Relaxed structures: VSe2

In VSe2, one Se atom in 18 was replaced by Si or Sn. All runs used one cell of 27 atoms, in which the atoms and the lattice relaxed.

Si substituting for Se in VSe2 (P-3m1), 1 in 18, spin-polarized, relaxed in rVV10:
{"group": "R3m", "cell": {"a": 10.204, "c": 18.295}, "sites": [["Se", "3a", 0, 0, 0.021], ["Se", "3a", 0, 0, 0.3617], ["Se", "9b", 0.1095, 0.5548, 0.5293], ["Se", "9b", 0.1097, 0.2193, 0.5295], ["Se", "9b", 0.1108, 0.2216, 0.1983], ["Se", "18c", 0.0015, 0.3306, 0.6918], ["Si", "3a", 0, 0, 0.695], ["V", "9b", 0.2118, 0.1059, 0.1106], ["V", "9b", 0.2175, 0.435, 0.1095], ["V", "9b", 0.222, 0.111, 0.7799]]}

Sn substituting for Se in VSe2 (P-3m1), 1 in 18, spin-polarized, relaxed in rVV10:
{"group": "R3m", "cell": {"a": 10.299, "c": 18.449}, "sites": [["Se", "3a", 0, 0, 0.0216], ["Se", "3a", 0, 0, 0.3602], ["Se", "9b", 0.1051, 0.2102, 0.5335], ["Se", "9b", 0.1093, 0.2187, 0.8553], ["Se", "9b", 0.1101, 0.555, 0.8649], ["Se", "18c", 0.001, 0.3353, 0.3603], ["Sn", "3a", 0, 0, 0.6759], ["V", "9b", 0.2047, 0.1024, 0.1129], ["V", "9b", 0.2059, 0.4119, 0.4502], ["V", "9b", 0.2215, 0.1107, 0.4435]]}
